Relaxed structures: HfNb2TiO8

One point defect at a time was put into HfNb2TiO8: Nb vacancy (site 1 of 2); Ti-on-Nb antisite (site 1 of 2); Nb vacancy (site 2 of 2). The perfect cell has 24 atoms. Its lattice was held, and the atoms relaxed.

HfNb2TiO8 (Pmm2), relaxed in r2SCAN (VASP):
{"group": "Pmm2", "cell": {"a": 3.892, "b": 4.001, "c": 9.69}, "sites": [["Hf", "1d", 0.5, 0.5, 0.4884], ["Nb", "1a", 0, 0, 0.0266], ["Nb", "1c", 0.5, 0, 0.7524], ["O", "1a", 0, 0, 0.229], ["O", "1a", 0, 0, 0.7943], ["O", "1b", 0, 0.5, 0.0256], ["O", "1b", 0, 0.5, 0.4477], ["O", "1c", 0.5, 0, 0.5472], ["O", "1c", 0.5, 0, 0.9682], ["O", "1d", 0.5, 0.5, 0.2731], ["O", "1d", 0.5, 0.5, 0.7149], ["Ti", "1b", 0, 0.5, 0.2325]]}

HfNb2TiO8 (Pmm2), relaxed in PBEsol (VASP):
{"group": "Pmm2", "cell": {"a": 3.883, "b": 3.988, "c": 9.638}, "sites": [["Hf", "1d", 0.5, 0.5, 0.4882], ["Nb", "1a", 0, 0, 0.0268], ["Nb", "1c", 0.5, 0, 0.7528], ["O", "1a", 0, 0, 0.2297], ["O", "1a", 0, 0, 0.7944], ["O", "1b", 0, 0.5, 0.0248], ["O", "1b", 0, 0.5, 0.447], ["O", "1c", 0.5, 0, 0.5471], ["O", "1c", 0.5, 0, 0.9686], ["O", "1d", 0.5, 0.5, 0.2722], ["O", "1d", 0.5, 0.5, 0.7168], ["Ti", "1b", 0, 0.5, 0.2316]]}

A neutral Nb vacancy (site 1 of 2) in HfNb2TiO8 (Pmm2), 24-atom cell, relaxed in r2SCAN (VASP):
23
Lattice="-4.0007 3.8925 0 4.0007 3.8925 0 0 3.8925 -9.6897" pbc="T T T"
Nb -0.001 7.781 -9.574
O -1.905 7.781 -9.239
O 1.897 7.781 -9.242
O -0.002 7.781 -7.596
Ti -2.143 7.781 -7.436
Ti 2.136 7.781 -7.432
O -0.004 3.889 -7.308
O -2.006 5.834 -7.03
O 1.994 5.836 -7.03
O -1.895 7.781 -5.369
O 1.899 7.781 -5.36
Hf -2.007 5.837 -4.905
Hf 1.994 5.833 -4.905
O -0.001 2.048 -4.389
O -0.001 5.729 -4.389
O 2.016 5.784 -2.735
O -1.984 5.886 -2.735
O 0.132 7.781 -2.366
Nb -0.079 1.881 -2.298
Nb -0.079 5.896 -2.298
O 0.021 3.889 -2.094
O -0.03 2.005 -0.435
O -0.03 5.773 -0.435

A neutral Nb vacancy (site 1 of 2) in HfNb2TiO8 (Pmm2), 24-atom cell, relaxed in PBEsol (VASP):
23
Lattice="-3.9879 3.883 0 3.9879 3.883 0 0 3.883 -9.6385" pbc="T T T"
Nb -0.003 7.762 -9.521
O -1.907 7.762 -9.201
O 1.897 7.762 -9.204
O -0.003 7.762 -7.556
Ti -2.137 7.762 -7.399
Ti 2.125 7.762 -7.398
O -0.006 3.879 -7.269
O -2.001 5.82 -6.999
O 1.987 5.822 -6.999
O -1.878 7.762 -5.342
O 1.881 7.762 -5.335
Hf -1.999 5.823 -4.879
Hf 1.989 5.819 -4.879
O -0.002 2.053 -4.364
O -0.002 5.706 -4.364
O 2.008 5.773 -2.711
O -1.979 5.868 -2.711
O 0.134 7.762 -2.356
Nb -0.072 1.879 -2.285
Nb -0.072 5.879 -2.285
O 0.032 3.879 -2.082
O -0.034 1.996 -0.421
O -0.034 5.763 -0.421

A neutral Ti-on-Nb antisite (site 1 of 2) in HfNb2TiO8 (Pmm2), 24-atom cell, relaxed in r2SCAN (VASP):
24
Lattice="-4.0007 3.8925 0 4.0007 3.8925 0 0 3.8925 -9.6897" pbc="T T T"
Ti 0 3.892 -9.494
O -2.056 7.785 -9.412
Nb 0 7.785 -9.424
O 2.056 7.785 -9.412
O 0 3.892 -7.656
Ti -1.955 7.785 -7.451
Ti 1.955 7.785 -7.451
O 0 7.785 -7.403
O -2 5.839 -7.033
O 2 5.839 -7.033
O -2.081 7.785 -5.356
O 2.081 7.785 -5.356
Hf -2 5.839 -4.952
Hf 2 5.839 -4.952
O 0 1.889 -4.362
O 0 5.896 -4.362
O -2 5.839 -2.75
O 2 5.839 -2.75
Nb 0 1.94 -2.36
Nb 0 5.844 -2.36
O 0 3.892 -2.009
O 0 7.785 -1.983
O 0 1.966 -0.321
O 0 5.819 -0.321

A neutral Ti-on-Nb antisite (site 1 of 2) in HfNb2TiO8 (Pmm2), 24-atom cell, relaxed in PBEsol (VASP):
24
Lattice="-3.9879 3.883 0 3.9879 3.883 0 0 3.883 -9.6385" pbc="T T T"
Ti 0 3.883 -9.432
O -2.043 7.766 -9.376
Nb 0 7.766 -9.377
O 2.043 7.766 -9.376
O 0 3.883 -7.595
Ti -1.955 7.766 -7.419
O 0 7.766 -7.372
Ti 1.955 7.766 -7.419
O -1.994 5.824 -7.005
O 1.994 5.824 -7.005
O -2.07 7.766 -5.334
O 2.07 7.766 -5.334
Hf -1.994 5.824 -4.927
Hf 1.994 5.824 -4.927
O 0 1.891 -4.338
O 0 5.875 -4.338
O -1.994 5.824 -2.724
O 1.994 5.824 -2.724
Nb 0 1.934 -2.342
Nb 0 5.832 -2.342
O 0 3.883 -1.989
O 0 7.766 -1.981
O 0 1.957 -0.312
O 0 5.809 -0.312

A neutral Nb vacancy (site 2 of 2) in HfNb2TiO8 (Pmm2), 24-atom cell, relaxed in r2SCAN (VASP):
23
Lattice="-4.0007 3.8925 0 4.0007 3.8925 0 0 3.8925 -9.6897" pbc="T T T"
O 0.083 9.657 -9.673
O 2.001 7.708 -9.307
O -2.001 7.755 -9.312
O 0.006 3.982 -7.658
O 0.012 7.769 -7.615
Ti -2.114 7.916 -7.294
Ti 1.908 7.911 -7.301
O -2.054 5.857 -7.042
O 2.028 5.854 -7.04
O -2.106 7.816 -5.386
O 2.1 7.818 -5.396
Hf -1.903 5.871 -4.797
Hf 1.942 5.874 -4.794
O 0.016 6.048 -4.693
O 0.015 1.913 -4.445
O -2.121 5.799 -2.806
O 2.15 5.809 -2.808
Nb 0.016 1.9 -2.428
O -0.012 3.803 -1.894
O -0.019 7.792 -1.895
O 0.024 1.894 -0.24
Nb -0.084 3.83 -0.037
Nb -0.079 7.593 -0.05

A neutral Nb vacancy (site 2 of 2) in HfNb2TiO8 (Pmm2), 24-atom cell, relaxed in PBEsol (VASP):
23
Lattice="-3.9879 3.883 0 3.9879 3.883 0 0 3.883 -9.6385" pbc="T T T"
O 0.085 9.627 -9.619
O -1.999 7.727 -9.273
O 1.991 7.683 -9.267
O 0.003 3.978 -7.616
O 0.009 7.752 -7.573
Ti -2.112 7.909 -7.261
Ti 1.899 7.905 -7.268
O -2.048 5.845 -7.012
O 2.019 5.841 -7.01
O -2.105 7.798 -5.359
O 2.103 7.8 -5.371
Hf -1.899 5.856 -4.773
Hf 1.942 5.86 -4.772
O 0.019 6.053 -4.645
O 0.018 1.917 -4.422
O -2.11 5.769 -2.782
O 2.14 5.786 -2.785
Nb 0.016 1.894 -2.408
O -0.01 3.793 -1.888
O -0.024 7.764 -1.893
O 0.031 1.88 -0.235
Nb -0.081 3.818 -0.029
Nb -0.077 7.576 -0.048
